Orthorhombic PdCu4 from first principles

The starting structure is a calculated one from the Alexandria database (agm005543984).

Our DFT code relaxed the cell in r2SCAN, with our DFT code's soft PAW datasets, plane waves to 500 eV, Gaussian smearing of 0.1 eV. A copy was also relaxed with the hybrid HSE06 (our DFT code) and PBEsol (our DFT code).

Computing times, on virtual CPUs of a shared AMD EPYC server
Method | k-points | One run
r2SCAN (our DFT code) | 13×13×13 | 2.4 min on 1 CPU
PBEsol (our DFT code) | 13×13×13 | 89 s on 1 CPU
r2SCAN+SOC (our DFT code) | 13×13×13 | 2.8 min on 4 CPUs
HSEsol (our DFT code) | 11×11×11 | 49 s on 12 CPUs
HSE06 (our DFT code) | 11×11×11 | 45 s on 12 CPUs
RPA@r2SCAN (VASP) | n/a | not given
One run is the wall time to compute the 5-atom cell from scratch, at fixed geometry with those k-points, plus any analysis of its bands, orbitals and charges, which differs between methods. The RPA's time for a cell covers about twenty starts of its program, on the primitive cell and several k-meshes, which count as one run.

HSE06 tends to make a metal's bands too wide and its moments too large, so a GGA is often nearer to measurement. The density of states is a broadened average over interpolated bands, and can be 20% or more from the value at the Fermi level itself.

The crystal is orthorhombic (Immm). Its primitive cell in JSON:
{"lattice_angstrom": [[-2.6702, 0.0, 0.0], [0.0, 3.4875, 0.0], [1.3351, -1.7438, -6.5529]], "species": ["Cu", "Cu", "Cu", "Cu", "Pd"], "fractional": [[0.798, 0.798, 0.596], [0.202, 0.202, 0.404], [0.6068, 0.6068, 0.2136], [0.3932, 0.3932, 0.7864], [0.0, 0.0, 0.0]]}

Property | Method and value
Formation energy (eV/atom) | r2SCAN gives −0.059, HSE06 gives −0.102, PBEsol gives −0.053
Volume per atom (Å³) | r2SCAN gives 12.20, HSE06 gives 12.65, PBEsol gives 12.04
Bulk modulus (GPa) | r2SCAN gives 167, PBEsol gives 175
Density of states at E_F (states/eV per atom) | r2SCAN gives 0.30, HSE06 gives 0.23, PBEsol gives 0.32
Shear modulus (GPa) | r2SCAN gives 50, PBEsol gives 54
Debye temperature from elasticity (K) | r2SCAN gives 329, PBEsol gives 340

It has no band gap in r2SCAN. It has none in HSEsol or HSE06 either. The force field EAM disagrees on the shear modulus, giving 32 GPa.

A sample of this composition has been made, with a cell that fits Fm-3m (quoted by Kazanç, 2019).

At 0 K, PBEsol finds no imaginary vibration at the zone centre. The RPA's numerical error is about 5 meV per atom in a crystal with a clear gap and 15 in one without, or at times three times that, so it doesn't resolve smaller differences. In RPA@r2SCAN (VASP), at the r2SCAN geometry, this crystal's formation energy from the elements is −0.075 eV/atom.